Monoclinic HfTi3MoIr3 from first principles

HfTi3MoIr3 was derived from Ti4MoIr3 (I4/mmm) by replacing 25% of the Ti by Hf in an ordered pattern.

Method
VASP relaxed the cell in r2SCAN, with PBE PAW potentials (Ti_sv, Mo_sv, Hf_pv, Ir), a 450 eV cutoff, Gaussian smearing of 0.1 eV. A copy was also relaxed with PBEsol (VASP) and the machine-learned potential MACE-MPA-0.

Computing times, on virtual CPUs of a shared Intel Xeon server
Method | k-points | One run
r2SCAN (VASP) | 8×7×8 | 5.6 min on 16 CPUs
PBEsol (VASP) | 8×7×8 | 5.7 min on 16 CPUs
MACE-MPA-0 | n/a | under 1 s on 1 CPU
One run is the wall time to compute the 16-atom cell from scratch, at fixed geometry with those k-points, plus any analysis of its bands, orbitals and charges, which differs between methods.

The density of states is a broadened average over interpolated bands, and can be 20% or more from the value at the Fermi level itself.

Structure
The crystal is monoclinic (C2/c). Its primitive cell in extended XYZ format, in Å:
16
Lattice="4.5014 4.4849 0 4.475 -4.4586 0 -2.2507 -2.2424 -6.2218" pbc="T T T"
Ti 2.231 -4.465 -4.694
Ti 2.244 0.007 -4.708
Ti 4.482 -2.223 -1.514
Ti 4.495 2.249 -1.528
Ti -0.007 -2.236 -4.689
Ti 6.732 0.02 -1.533
Hf 4.482 -2.223 -4.625
Hf 2.244 0.007 -1.597
Mo 0 0 0
Mo 4.488 0.013 0
Ir 2.238 -2.229 0
Ir 2.251 2.242 0
Ir 2.201 -2.286 -3.092
Ir 6.762 -2.159 -3.092
Ir -0.036 -0.057 -3.13
Ir 4.525 0.07 -3.13

Properties
Property | r2SCAN | PBEsol | MACE-MPA-0
Formation energy (eV/atom) | −0.867 | −0.778 | −0.761
Volume per atom (Å³) | 15.61 | 15.26 | 15.71
Bulk modulus (GPa) | n/a | n/a | 201
Density of states within 0.4 eV of E_F (states/eV per atom) | 0.54 | 0.58 | n/a

It has no band gap in r2SCAN, and the states at the Fermi level are mainly Ir d and Ti d.

Stability
At 0 K, MACE-MPA-0 finds no imaginary vibration in a supercell of 64 atoms. Its r2SCAN energy of mixing from Ti4MoIr3 and Hf4MoIr3 in the I4/mmm structure is +24 meV/atom.